Mo2TaVC4 (R-3m)

Mo2TaVC4 was derived from Ti2TaVC4 (R-3m; itself made from TaC by substitution) by replacing Ti by Mo.

r2SCAN: meta-GGA DFT (our DFT code), gave the structure
HSE06: hybrid DFT (our DFT code), relaxed for itself
PBEsol: plane-wave DFT (our DFT code), relaxed for itself

Computing times, on virtual CPUs of a shared AMD EPYC server
Method | k-points | One run
r2SCAN (our DFT code) | 13×13×13 | 80 s on 1 CPU
r2SCAN (VASP) | 13×13×13 | not given
PBEsol (our DFT code) | 13×13×13 | 50 s on 1 CPU
r2SCAN+SOC (our DFT code) | 13×13×13 | 1.7 min on 2 CPUs
HSE06 (our DFT code) | 11×11×11 | 37 s on 12 CPUs
One run is the wall time to compute the 8-atom cell from scratch, at fixed geometry with those k-points, plus any analysis of its bands, orbitals and charges, which differs between methods.

A machine-learned potential finds that this structure, once disturbed, distorts and gains at least 12 meV per atom. The formation energy's elemental references include diamond-cubic C. HSE06 tends to make a metal's bands too wide and its moments too large, so a GGA is often nearer to measurement. The density of states is a broadened average over interpolated bands, and can be 20% or more from the value at the Fermi level itself.

The crystal is trigonal (R-3m). Its primitive cell in POSCAR format:
Mo2TaVC4
1.0
1.5361 2.6607 0
-1.5361 2.6607 0
0 -1.7738 9.9854
C Mo V Ta
4 2 1 1
Direct
0.3764 0.3764 0.1292
0.1284 0.1284 0.3853
0.8716 0.8716 0.6147
0.6236 0.6236 0.8708
0.7523 0.7523 0.257
0.2477 0.2477 0.743
0.5 0.5 0.5
0 0 0

Formation energy (eV/atom): r2SCAN gives −0.272, HSE06 gives −0.221, PBEsol gives −0.256
Volume per atom (Å³): r2SCAN gives 10.20, HSE06 gives 10.00, PBEsol gives 10.01
Bulk modulus (GPa): PBEsol gives 344
Density of states at E_F (states/eV per atom): r2SCAN gives 0.53, HSE06 gives 0.39, PBEsol gives 0.52
Shear modulus (GPa): PBEsol gives 197
Debye temperature from elasticity (K): PBEsol gives 689

It has no band gap in r2SCAN, and the states at the Fermi level are mainly Mo d and V d. It has none in HSE06 either.

At 0 K, PBEsol finds no imaginary vibration at the zone centre, though the machine-learned potential MACE-MPA-0 finds it unstable, with imaginary vibration at the zone centre (down to 53i cm⁻¹).